Relaxed structures: V3GaO8

In V3GaO8, one O atom in 24 (site 6 of 8) was replaced by P or Se. All runs used one cell of 36 atoms, in which the atoms and the lattice relaxed.

V3GaO8 (P1), spin-polarized, relaxed in r2SCAN:
36
Lattice="-1.8732 -3.6725 6.1424 4.0905 1.8354 6.1471 -5.9642 5.5084 -0.0055" pbc="T T T"
O 0.211 0 1.888
O -2.521 1.836 1.903
V 0.089 0 3.531
V -2.33 1.836 3.581
O -0.361 1.836 3.729
O -6.325 3.672 3.723
O -1.935 0 3.938
O -1.935 3.672 3.937
O -4.173 1.835 4.067
O -4.173 5.507 4.066
O -2.287 -1.836 5.796
O -0.039 0 5.77
O -6.003 1.837 5.765
O -2.288 1.836 5.796
O -0.039 3.672 5.77
O -2.288 5.508 5.795
Ga -1.906 0 6.138
Ga 4.058 1.836 6.143
Ga -1.906 3.672 6.138
O -3.924 0 6.191
V 1.63 -0.001 6.183
V -4.334 1.835 6.178
O 2.039 1.836 6.196
O -3.925 3.672 6.191
V 1.63 3.671 6.183
O -1.662 0 8.03
O -4.395 1.836 8.046
O -1.662 3.672 8.03
O 1.569 0 8.051
V -1.784 -0.001 9.673
V 1.761 -0.001 9.728
V -4.203 1.835 9.723
V -1.785 3.671 9.673
O -2.234 1.835 9.871
O -3.808 3.671 10.079
O -0.082 -0.002 10.214

V3GaO8 (P1), spin-polarized, relaxed in PBEsol:
36
Lattice="-1.8715 -3.6619 6.12 4.089 1.8312 6.1259 -5.9612 5.4938 -0.0054" pbc="T T T"
O 0.205 0 1.886
O -2.503 1.83 1.878
V 0.086 0.003 3.537
V -2.333 1.831 3.582
O -0.364 1.832 3.736
O -6.325 3.664 3.73
O -1.948 0 3.904
O -1.948 3.662 3.904
O -4.155 1.833 4.042
O -4.155 5.495 4.042
O -0.034 0 5.738
O -5.995 1.832 5.733
O -0.034 3.663 5.738
O -2.292 -1.831 5.764
O -2.292 1.831 5.764
O -2.292 5.493 5.764
Ga -1.898 0 6.129
Ga 4.063 1.831 6.135
Ga -1.898 3.662 6.129
O -3.929 0 6.156
V 1.634 0 6.175
V -4.327 1.831 6.169
O 2.031 1.831 6.162
O -3.93 3.662 6.157
V 1.634 3.662 6.175
O -1.667 0 8.006
O 1.587 -0.001 8.004
O -4.374 1.831 7.998
O -1.667 3.663 8.006
V -1.786 0.003 9.657
V 1.756 -0.001 9.707
V -4.205 1.831 9.702
V -1.786 3.665 9.657
O -2.236 1.832 9.856
O -3.82 3.662 10.025
O -0.066 0.002 10.167

P substituting for O (site 6 of 8) in V3GaO8 (P1), 1 in 24, spin-polarized, relaxed in r2SCAN:
36
Lattice="-1.9834 -3.6856 6.3194 4.0827 1.8358 6.243 -6.055 5.5088 0.0643" pbc="T T T"
O 0.08 -0.226 1.801
O -2.458 1.837 1.97
V 0.085 -0.376 3.443
V -2.282 1.851 3.697
V -2.542 5.528 3.758
O -6.591 3.404 3.897
O -1.869 3.762 3.97
O -4.322 5.055 3.956
O -1.932 -0.1 4.098
O -4.233 1.824 4.146
P -0.014 1.806 4.077
O -2.377 1.868 5.897
O -2.485 5.487 5.909
O -2.467 -1.859 6
O -0.045 -0.16 5.996
O -6.147 1.837 6.025
O -0.082 3.85 6.047
Ga -1.965 0.017 6.222
O 1.883 1.752 6.328
Ga -1.995 3.681 6.289
O -3.991 0.097 6.436
O -4.008 3.649 6.401
V 1.561 3.756 6.4
V -4.501 1.852 6.544
V 1.555 -0.004 6.564
O -1.718 0.199 8.137
O 1.441 -0.046 8.249
O -4.579 1.9 8.248
O -1.665 3.668 8.165
V -1.898 0.294 9.766
V -1.728 3.655 9.819
V 1.509 -0.047 10.1
O -2.484 2.07 10.131
O -0.27 0.36 10.473
O -4.554 3.66 10.479
Ga -4 3.634 12.545

P substituting for O (site 6 of 8) in V3GaO8 (P1), 1 in 24, spin-polarized, relaxed in PBEsol:
36
Lattice="-1.9217 -3.7136 6.1649 4.0712 1.8518 6.1277 -6.008 5.5813 0.0363" pbc="T T T"
O 0.114 -0.251 1.809
O -2.43 1.876 1.905
V 0.071 -0.396 3.453
V -2.127 1.938 3.678
O -6.542 3.463 3.837
P 0.103 1.81 3.926
O -1.93 3.803 3.868
O -1.897 -0.053 3.959
O -4.243 5.186 3.986
O -4.132 1.834 4.108
O -2.404 -1.866 5.846
O -0.044 -0.161 5.807
O -6.088 1.871 5.795
O -2.288 1.912 5.767
O -0.045 3.855 5.804
O -2.421 5.574 5.777
Ga -1.947 0.023 6.08
Ga 3.993 1.841 6.054
O 1.888 1.85 6.135
Ga -1.935 3.752 6.202
V 1.595 -0.049 6.297
O -3.941 0.062 6.25
V -4.406 1.865 6.276
O -3.946 3.695 6.277
V 1.604 3.747 6.298
O 1.498 0.002 8.046
O -1.746 0.224 7.983
O -1.588 3.743 8.049
O -4.507 1.898 8.052
V -1.918 0.254 9.621
V -1.675 3.696 9.714
V 1.532 -0.019 9.803
V -4.424 1.924 9.789
O -2.432 2.093 9.932
O -4.495 3.734 10.114
O -0.169 0.356 10.188

Se substituting for O (site 6 of 8) in V3GaO8 (P1), 1 in 24, spin-polarized, relaxed in r2SCAN:
36
Lattice="-1.9441 -3.7028 6.4726 4.0562 1.8418 6.4142 -5.9844 5.5278 0.0406" pbc="T T T"
O 0.06 -0.296 1.79
O -2.424 1.874 2.087
V 0.034 -0.427 3.425
V -2.197 1.869 3.816
V -2.58 5.529 3.844
O -6.531 3.363 3.96
O -1.813 3.795 4.016
O -4.297 4.985 4.013
Se 0.215 1.838 4.14
O -1.819 -0.075 4.207
O -4.145 1.842 4.2
O -2.26 1.903 5.94
O -2.475 5.436 6.031
O -2.46 -1.85 6.091
O -6.098 1.839 6.228
O 0.018 3.86 6.212
O -0.007 -0.156 6.317
Ga -1.933 0.052 6.307
Ga -2.045 7.299 6.324
Ga -1.92 3.676 6.457
O -3.931 0.11 6.574
O 1.936 1.764 6.636
O -3.951 3.607 6.603
V 1.603 3.739 6.72
V -4.485 1.852 6.764
V 1.573 -0.048 6.858
O -1.829 0.301 8.239
O -1.574 3.69 8.322
O 1.528 -0.132 8.524
O -4.557 1.883 8.465
V -1.934 0.38 9.863
V -1.64 3.679 9.981
V 1.445 -0.041 10.435
O -2.425 2.151 10.351
O -0.169 0.478 10.497
O -4.542 3.62 10.806

Se substituting for O (site 6 of 8) in V3GaO8 (P1), 1 in 24, spin-polarized, relaxed in PBEsol:
36
Lattice="-1.8897 -3.7669 6.2058 4.0807 1.8745 6.1917 -5.9737 5.645 0.0041" pbc="T T T"
O 0.101 -0.204 1.778
O -2.409 1.88 1.916
V 0.12 -0.34 3.415
V -2.333 1.902 3.642
V -2.401 5.616 3.623
O -1.851 3.799 3.847
O -6.415 3.63 3.854
O -4.165 5.316 3.879
O -1.911 -0.031 3.975
O -4.19 1.897 4.077
Se 0.026 1.876 4.144
O -2.362 -1.883 5.842
O -6.04 1.881 5.834
O -2.341 1.919 5.803
O -2.394 5.587 5.786
O 0.011 -0.154 5.885
O -0.037 3.902 6.017
Ga -1.916 0.02 6.075
Ga 3.969 1.843 6.068
O 1.97 1.834 6.202
Ga -1.951 3.762 6.231
O -3.918 0.047 6.264
V -4.368 1.898 6.305
O -3.948 3.735 6.282
V 1.623 3.841 6.326
V 1.627 -0.034 6.417
O -1.649 0.206 7.97
O 1.564 -0.019 8.143
O -4.373 1.902 8.083
O -1.753 3.758 8.131
V -1.779 0.313 9.597
V -1.798 3.754 9.793
V 1.659 -0.012 9.927
O -2.301 1.999 10.048
O -4.029 3.736 10.196
O -0.112 0.251 10.281
